Relaxed structures: GaTaO4

In GaTaO4, every Ga atom was replaced by Al, Sc or In. Each began in the structure of GaTaO4, and the atoms and the lattice relaxed within its symmetry.

GaTaO4 (C2/m), relaxed in BEEF-vdW (VASP):
{"group": "C2/m", "cell": {"a": 12.709, "b": 3.829, "c": 6.708, "beta": 107.87}, "sites": [["Ga", "4i", 0.1945, 0, 0.3102], ["O", "4i", 0.0543, 0, 0.3677], ["O", "4i", 0.1356, 0.5, 0.702], ["O", "4i", 0.1365, 0, 0.0132], ["O", "4i", 0.2426, 0.5, 0.3529], ["Ta", "4i", 0.1036, 0, 0.7286]]}

GaTaO4 (C2/m), relaxed in HSE06 (our DFT code):
{"group": "C2/m", "cell": {"a": 12.499, "b": 3.801, "c": 6.59, "beta": 107.85}, "sites": [["Ga", "4i", 0.196, 0, 0.312], ["O", "4i", 0.0547, 0, 0.3683], ["O", "4i", 0.1368, 0.5, 0.7018], ["O", "4i", 0.1378, 0, 0.0142], ["O", "4i", 0.2423, 0.5, 0.3543], ["Ta", "4i", 0.1045, 0, 0.7278]]}

AlTaO4 (C2/m), relaxed in BEEF-vdW (VASP):
{"group": "C2/m", "cell": {"a": 12.281, "b": 3.808, "c": 6.537, "beta": 107.71}, "sites": [["Al", "4i", 0.2003, 0, 0.32], ["O", "4i", 0.0572, 0, 0.3633], ["O", "4i", 0.1408, 0, 0.0257], ["O", "4i", 0.1415, 0.5, 0.7036], ["O", "4i", 0.238, 0.5, 0.3582], ["Ta", "4i", 0.1052, 0, 0.7343]]}

AlTaO4 (C2/m), relaxed in HSE06 (our DFT code):
{"group": "C2/m", "cell": {"a": 12.125, "b": 3.78, "c": 6.439, "beta": 107.62}, "sites": [["Al", "4i", 0.2008, 0, 0.3205], ["O", "4i", 0.0574, 0, 0.3651], ["O", "4i", 0.1411, 0, 0.0254], ["O", "4i", 0.1416, 0.5, 0.7032], ["O", "4i", 0.2383, 0.5, 0.3581], ["Ta", "4i", 0.1059, 0, 0.7328]]}

ScTaO4 (C2/m), relaxed in r2SCAN (our DFT code):
{"group": "C2/m", "cell": {"a": 12.885, "b": 3.9, "c": 6.832, "beta": 107.19}, "sites": [["O", "4i", 0.0525, 0, 0.3689], ["O", "4i", 0.1292, 0.5, 0.6969], ["O", "4i", 0.1355, 0, 0.9934], ["O", "4i", 0.2499, 0, 0.6464], ["Sc", "4i", 0.1966, 0, 0.2981], ["Ta", "4i", 0.1023, 0, 0.7149]]}

ScTaO4 (C2/m), relaxed in BEEF-vdW (VASP):
{"group": "C2/m", "cell": {"a": 13.025, "b": 3.93, "c": 6.919, "beta": 107.1}, "sites": [["O", "4i", 0.0522, 0, 0.3675], ["O", "4i", 0.1287, 0.5, 0.6977], ["O", "4i", 0.135, 0, 0.9936], ["O", "4i", 0.2498, 0, 0.6476], ["Sc", "4i", 0.196, 0, 0.2974], ["Ta", "4i", 0.1019, 0, 0.7164]]}

InTaO4 (C2/m), relaxed in BEEF-vdW (VASP):
{"group": "C2/m", "cell": {"a": 13.469, "b": 3.915, "c": 7.065, "beta": 107.45}, "sites": [["In", "4i", 0.1913, 0, 0.2935], ["O", "4i", 0.0505, 0, 0.3725], ["O", "4i", 0.1249, 0.5, 0.6937], ["O", "4i", 0.1295, 0, 0.9847], ["O", "4i", 0.2459, 0, 0.6496], ["Ta", "4i", 0.0986, 0, 0.7144]]}

AlTaO4 (C2/m), held on the lattice of GaTaO4, relaxed in r2SCAN (our DFT code):
{"group": "C2/m", "cell": {"a": 12.489, "b": 3.803, "c": 6.598, "beta": 107.89}, "sites": [["Al", "4i", 0.1996, 0, 0.319], ["O", "4i", 0.0554, 0, 0.3613], ["O", "4i", 0.1422, 0, 0.0225], ["O", "4i", 0.1422, 0.5, 0.7037], ["O", "4i", 0.2407, 0.5, 0.3604], ["Ta", "4i", 0.1052, 0, 0.7334]]}

AlTaO4 (C2/m), held on the lattice of GaTaO4, relaxed in PBEsol (our DFT code):
{"group": "C2/m", "cell": {"a": 12.528, "b": 3.803, "c": 6.595, "beta": 107.94}, "sites": [["Al", "4i", 0.1995, 0, 0.3185], ["O", "4i", 0.0552, 0, 0.3621], ["O", "4i", 0.1419, 0, 0.0213], ["O", "4i", 0.1424, 0.5, 0.7032], ["O", "4i", 0.2409, 0.5, 0.3602], ["Ta", "4i", 0.1051, 0, 0.7315]]}

AlTaO4 (C2/m), held on the lattice of GaTaO4, relaxed in BEEF-vdW (VASP):
{"group": "C2/m", "cell": {"a": 12.711, "b": 3.829, "c": 6.708, "beta": 107.87}, "sites": [["Al", "4i", 0.1987, 0, 0.3186], ["O", "4i", 0.0544, 0, 0.3581], ["O", "4i", 0.1414, 0.5, 0.705], ["O", "4i", 0.1417, 0, 0.0227], ["O", "4i", 0.2414, 0.5, 0.361], ["Ta", "4i", 0.1042, 0, 0.7358]]}

AlTaO4 (C2/m), held on the lattice of GaTaO4, relaxed in HSE06 (our DFT code):
{"group": "C2/m", "cell": {"a": 12.498, "b": 3.801, "c": 6.59, "beta": 107.85}, "sites": [["Al", "4i", 0.1994, 0, 0.3186], ["O", "4i", 0.0551, 0, 0.3618], ["O", "4i", 0.1419, 0, 0.0216], ["O", "4i", 0.1423, 0.5, 0.7043], ["O", "4i", 0.2414, 0.5, 0.3607], ["Ta", "4i", 0.1052, 0, 0.7329]]}
